Computed properties of Pt4AuCuSn2 (Amm2)

Pt4AuCuSn2 was built from Ni4AuCuSn2 (Amm2; itself made from Ni3Sn by substitution) by replacing Ni by Pt.

Method
VASP relaxed the cell in PBEsol, with PBE PAW potentials (Cu, Sn_d, Pt, Au), a 500 eV cutoff, Gaussian smearing of 0.1 eV. A copy was also relaxed with the machine-learned potential PET-OMat-S and r2SCAN (GPAW).

Computing times, on virtual CPUs of a shared server
Method | k-points | One run
PBEsol (VASP) | 8×7×7 | not given
r2SCAN (GPAW) | 8×7×7 | 6.2 min on 8 CPUs
PET-OMat-S | n/a | under 1 s on 1 CPU
One run is the wall time to compute the 8-atom cell from scratch, at fixed geometry with those k-points, plus any analysis of its bands, orbitals and charges, which differs between methods.

The density of states is a broadened average over interpolated bands, and can be 20% or more from the value at the Fermi level itself.

Structure
The crystal is orthorhombic (Amm2). Its primitive cell in extended XYZ format, in Å:
8
Lattice="4.6773 0 0 0 4.8594 -2.8396 0 4.8594 2.8396" pbc="T T T"
Pt 2.339 3.888 1.427
Pt 0 5.797 1.394
Pt 2.339 3.888 -1.427
Pt 0 5.797 -1.394
Cu 0 8.344 0
Sn 2.339 6.395 0
Sn 0 3.349 0
Au 2.339 1.418 0

Properties
Property | Method and value
Formation energy (eV/atom) | PBEsol gives −0.261, PET-OMat-S gives −0.254
Volume per atom (Å³) | PBEsol gives 16.14, PET-OMat-S gives 16.82, r2SCAN gives 16.54
Bulk modulus (GPa) | PET-OMat-S gives 155
Density of states at E_F (states/eV per atom) | PBEsol gives 0.36, r2SCAN gives 0.33

It has no band gap in PBEsol.

Stability
At 0 K, PET-OMat-S finds no imaginary vibration in a supercell of 64 atoms.